Computed properties of La3ZnIn2 (P-3m1)

The starting structure is a calculated one from the Alexandria database (agm005718022).

How was it computed?
r2SCAN: meta-GGA DFT (our DFT code), gave the structure
HSE06: hybrid DFT (our DFT code), at the r2SCAN geometry
PBEsol: plane-wave DFT (our DFT code), relaxed for itself
MACE-MPA-0: machine-learned potential, relaxed for itself

Computing times, on virtual CPUs of a shared AMD EPYC server
Method | k-points | One run
r2SCAN (our DFT code) | 7×7×3 | 79 s on 1 CPU
r2SCAN (VASP) | 7×7×3 | not given
PBEsol (our DFT code) | 7×7×3 | 36 s on 1 CPU
r2SCAN+D3(BJ)+SOC (our DFT code) | 7×7×3 | 81 s on 4 CPUs
SCAN+rVV10 (VASP) | 7×7×3 | not given
HSE06 (our DFT code) | 7×7×3 | 51 s on 8 CPUs
MACE-MPA-0 | n/a | under 1 s on 1 CPU
One run is the wall time to compute the 12-atom cell from scratch, at fixed geometry with those k-points, plus any analysis of its bands, orbitals and charges, which differs between methods.

HSE06 tends to make a metal's bands too wide and its moments too large, so a GGA is often nearer to measurement. The density of states is a broadened average over interpolated bands, and can be 20% or more from the value at the Fermi level itself.

Where are the atoms?
The crystal is trigonal (P-3m1). Its primitive cell in POSCAR format:
La3ZnIn2
1.0
5.5248 0 0
-2.7624 4.7846 0
0 0 13.5334
Zn In La
2 4 6
Direct
0.3333 0.6667 0.8351
0.6667 0.3333 0.1649
0 0 0
0 0 0.5
0.3333 0.6667 0.331
0.6667 0.3333 0.669
0 0 0.2445
0 0 0.7555
0.3333 0.6667 0.0829
0.6667 0.3333 0.9171
0.3333 0.6667 0.5894
0.6667 0.3333 0.4106

What does the calculation predict?
Formation energy (eV/atom): r2SCAN gives −0.526, PBEsol gives −0.425, MACE-MPA-0 gives −0.448
Volume per atom (Å³): r2SCAN gives 29.81, PBEsol gives 28.31, MACE-MPA-0 gives 29.65
Bulk modulus (GPa): PBEsol gives 52, MACE-MPA-0 gives 47
Density of states within 0.4 eV of E_F (states/eV per atom): r2SCAN gives 0.80, HSE06 gives 0.64, PBEsol gives 0.89
Shear modulus (GPa): PBEsol gives 20, MACE-MPA-0 gives 18
Debye temperature from elasticity (K): PBEsol gives 184, MACE-MPA-0 gives 179
Highest phonon at Γ (cm⁻¹): PBEsol gives 136, MACE-MPA-0 gives 124

It has no band gap in r2SCAN. It has none in HSE06 either.

What is known of its stability?
At 0 K, PBEsol finds no imaginary vibration at the zone centre.